Monoclinic C18F12 from first principles

C18F12 was built from C18H12 (C2/c) by replacing H by F.

How was it computed?
The geometry is from r2SCAN+D3(BJ) (our DFT code, 500 eV cutoff) under symmetry constraints. Single-point runs followed with G0W0@r2SCAN (VASP).

Computing times, on virtual CPUs of a shared AMD EPYC server
Method | k-points | One run
r2SCAN+D3(BJ) (our DFT code) | 4×4×3 | 3.2 min on 2 CPUs
r2SCAN+D3(BJ) (GPAW) | 4×4×3 | not given
HSE06+D3 (VASP) | 3×3×2 | not given
SOGGA11-X (VASP) | 2×2×2 | not given
G0W0@r2SCAN (VASP) | 2×2×1 | not given
One run is the wall time to compute the 60-atom cell from scratch, at fixed geometry with those k-points, plus any analysis of its bands, orbitals and charges, which differs between methods. Semilocal runs correct the energies, forces and stresses of HSE06+D3 (VASP) for a coarse k-mesh, and a single run's time leaves them out.

The cell's proportions changed by 54% as it relaxed. The G0W0@r2SCAN gap is rough, as its basis and k-mesh aren't fully converged. The formation energy's elemental references include diamond-cubic C.

What does the calculation predict?
Band gap (eV): r2SCAN+D3(BJ) gives 2.57, G0W0@r2SCAN gives 4.56
Formation energy (eV/atom): r2SCAN+D3(BJ) gives −0.743
Volume per atom (Å³): r2SCAN+D3(BJ) gives 11.84

In r2SCAN+D3(BJ) the gap is nearly direct; the valence edge is mainly C p and F p; the conduction edge is mainly C p. The machine-learned potential PET-MAD-S 1.6+D3(BJ) has no result, as it relaxes the crystal to another structure.

What is known of its stability?
At 0 K, rVV10 in our DFT code finds no imaginary vibration at the zone centre.

Where are the atoms?
data_C18F12
_symmetry_space_group_name_H-M 'C2/c'
_symmetry_Int_Tables_number 15
_cell_length_a 24.281
_cell_length_b 5.278
_cell_length_c 11.136
_cell_angle_alpha 90
_cell_angle_beta 95.52
_cell_angle_gamma 90
loop_
_atom_site_label
_atom_site_fract_x
_atom_site_fract_y
_atom_site_fract_z
F1 0.2551 0.4112 0.2854
F2 0.1735 0.2316 0.3374
F3 0.0666 0.2466 0.292
F4 0.4948 0.1153 0.1173
F5 0.0548 0.0254 0.0258
F6 0.1409 0.1193 0.6535
C1 0.2265 0.0294 0.1132
C2 0.2628 0.1625 0.043
C3 0.3223 0.1324 0.0585
C4 0.1486 0.4366 0.3765
C5 0.0917 0.434 0.3556
C6 0.4401 0.1211 0.0963
C7 0.4141 0.3034 0.0235
C8 0.3561 0.3095 0.001
C9 0.1706 0.0267 0.0861